Relaxed structures: Ca6Mg2O

In Ca6Mg2O, every O atom was replaced by C or N. Each began in the structure of Ca6Mg2O, and the atoms and the lattice relaxed within its symmetry.

Ca6Mg2O (Fm-3m), relaxed in SOGGA (VASP):
{"group": "Fm-3m", "cell": {"a": 10.142}, "sites": [["Ca", "24e", 0, 0, 0.241], ["Mg", "8c", 0.25, 0.25, 0.25], ["O", "4a", 0, 0, 0]]}

Ca6Mg2O (Fm-3m), relaxed in LDA (GPAW):
{"group": "Fm-3m", "cell": {"a": 9.98}, "sites": [["Ca", "24e", 0, 0, 0.2411], ["Mg", "8c", 0.25, 0.25, 0.25], ["O", "4a", 0, 0, 0]]}

Ca6Mg2C (Fm-3m), relaxed in PBEsol (VASP):
{"group": "Fm-3m", "cell": {"a": 10.392}, "sites": [["C", "4a", 0, 0, 0], ["Ca", "24e", 0, 0, 0.2364], ["Mg", "8c", 0.25, 0.25, 0.25]]}

Ca6Mg2C (Fm-3m), relaxed in SOGGA (VASP):
{"group": "Fm-3m", "cell": {"a": 10.391}, "sites": [["C", "4a", 0, 0, 0], ["Ca", "24e", 0, 0, 0.2364], ["Mg", "8c", 0.25, 0.25, 0.25]]}

Ca6Mg2N (Fm-3m), relaxed in SOGGA (VASP):
{"group": "Fm-3m", "cell": {"a": 10.212}, "sites": [["Ca", "24e", 0, 0, 0.2364], ["Mg", "8c", 0.25, 0.25, 0.25], ["N", "4a", 0, 0, 0]]}

Ca6Mg2N (Fm-3m), relaxed in LDA (GPAW):
{"group": "Fm-3m", "cell": {"a": 10.058}, "sites": [["Ca", "24e", 0, 0, 0.237], ["Mg", "8c", 0.25, 0.25, 0.25], ["N", "4a", 0, 0, 0]]}
